Monoclinic Rh3Co4Ni from first principles

The starting structure is that of Co (Fm-3m), with 1/8 of the Co replaced by Ni and 3/8 of the Co replaced by Rh in one ordered arrangement.

VASP relaxed the cell in PBEsol, with PBE PAW potentials (Co, Ni, Rh_pv), a 450 eV cutoff, Gaussian smearing of 0.1 eV. That geometry also served for r2SCAN (VASP). A copy was also relaxed with the machine-learned potential SevenNet-l3i5.

Computing times, on virtual CPUs of a shared Intel Xeon server
Method | k-points | One run
PBEsol (VASP) | 7×14×5 | not given
r2SCAN (VASP) | 7×14×5 | not given
SevenNet-l3i5 | n/a | under 1 s on 1 CPU
PBEsol+DMFT (w2dynamics) | 14×8×6 | 26 min on 16 CPUs
One run is the wall time to compute the 8-atom cell from scratch, at fixed geometry with those k-points, plus any analysis of its bands, orbitals and charges, which differs between methods. DMFT's k-points and times are for primitive cells, which can have fewer atoms, and one run covers its bands and all the iterations of its loop.

The density of states is a broadened average over interpolated bands, and can be 20% or more from the value at the Fermi level itself. The spins were started parallel, and another order may lie lower. The k-mesh alone can make changes of about 3% in the density of states, so its trend here is hardly resolved.

Property | Method and value
Formation energy (eV/atom) | PBEsol gives 0.072, SevenNet-l3i5 gives 0.021
Spin moment per atom (μB) | PBEsol gives 1.06, r2SCAN gives 1.37
Volume per atom (Å³) | PBEsol gives 11.74, SevenNet-l3i5 gives 12.23
Bulk modulus (GPa) | SevenNet-l3i5 gives 234
Density of states at E_F (states/eV per atom) | PBEsol gives 1.44, r2SCAN gives 0.95

It has no band gap in PBEsol, and the states at the Fermi level are mainly Co d and Rh d. Dynamical mean-field theory (PBEsol+DMFT in w2dynamics; U = 7.3 eV and J = 0.88 eV on Co d; U = 8.5 eV and J = 0.93 eV on Ni d; U = 4.5 eV and J = 0.67 eV on Rh d) describes the paramagnet at 600 K. Such results depend on U and J. The paramagnet is a Fermi liquid. It has a mass enhancement of 2.1 and unscreened d moments of up to 0.9 μB.

At 0 K, SevenNet-l3i5 finds it unstable, with imaginary vibration in a supercell of 64 atoms (down to 32i cm⁻¹). In PBEsol it is unstable against its elements.

The crystal is monoclinic (Pm). Its primitive cell in POSCAR format:
Rh3Co4Ni
1.0
5.1277 0 0
0 -2.5818 0
0.0097 0 -7.0947
Co Ni Rh
4 1 3
Direct
0.0189 0 0.4985
0.4817 0 0.4991
0.2546 0.5 0.2559
0.4927 0 0.001
0.2536 0.5 0.745
0.0081 0 0.0007
0.7455 0.5 0.7402
0.7449 0.5 0.2596